Relaxed structures: HfTaNbC3

Films of HfTaNbC3 with (010) faces were cut to different thicknesses. Each has the bulk's composition, and bare surfaces. Indices refer to the conventional cell of the ordered crystal (Imm2). The in-plane lattice was held at the bulk's, and all atoms relaxed.

The (010) surface of HfTaNbC3 (Imm2), 4.5 Å film, relaxed in PBEsol (Quantum ESPRESSO):
12
Lattice="9.5315 0 0 0 3.1765 0 0 0 15.2475" pbc="T T F"
C 0.016 0 6.518
C 3.115 0 6.475
C 6.4 0 6.473
Hf 4.755 1.588 6.472
Nb 7.999 1.588 6.637
Ta 1.544 1.588 6.672
Nb 3.233 0 8.61
Ta 6.31 0 8.575
C 4.782 1.588 8.73
Hf 9.52 0 8.775
C 1.634 1.588 8.774
C 7.881 1.588 8.773

The (010) surface of HfTaNbC3 (Imm2), 6.7 Å film, relaxed in PBEsol (Quantum ESPRESSO):
18
Lattice="9.5315 0 0 0 3.1765 0 0 0 17.4949" pbc="T T F"
C 0.019 0 6.448
C 3.118 0 6.461
C 6.398 0 6.483
Hf 4.761 1.588 6.55
Ta 1.573 1.588 6.668
Nb 7.962 1.588 6.662
Nb 3.219 0 8.747
Ta 6.315 0 8.747
Hf 9.522 0 8.747
C 1.608 1.588 8.747
C 4.784 1.588 8.747
C 7.908 1.588 8.747
Ta 1.573 1.588 10.827
Nb 7.962 1.588 10.833
Hf 4.761 1.588 10.945
C 0.019 0 11.046
C 3.118 0 11.034
C 6.398 0 11.012

The (010) surface of HfTaNbC3 (Imm2), 9.0 Å film, relaxed in PBEsol (Quantum ESPRESSO):
24
Lattice="9.5315 0 0 0 3.1765 0 0 0 19.7424" pbc="T T F"
C 0.02 0 6.471
C 3.113 0 6.478
C 6.4 0 6.487
Hf 4.758 1.588 6.524
Ta 1.57 1.588 6.675
Nb 7.969 1.588 6.654
C 1.6 1.588 8.73
C 4.788 1.588 8.673
C 7.913 1.588 8.713
Nb 3.208 0 8.801
Ta 6.33 0 8.776
Hf 9.52 0 8.812
Hf 4.754 1.588 10.93
Nb 7.974 1.588 10.941
C 3.147 0 11.03
C 6.366 0 11.012
Ta 1.564 1.588 10.967
C 0.022 0 11.069
Nb 3.204 0 13.088
Ta 6.336 0 13.067
Hf 9.523 0 13.219
C 1.634 1.588 13.255
C 4.785 1.588 13.271
C 7.879 1.588 13.264
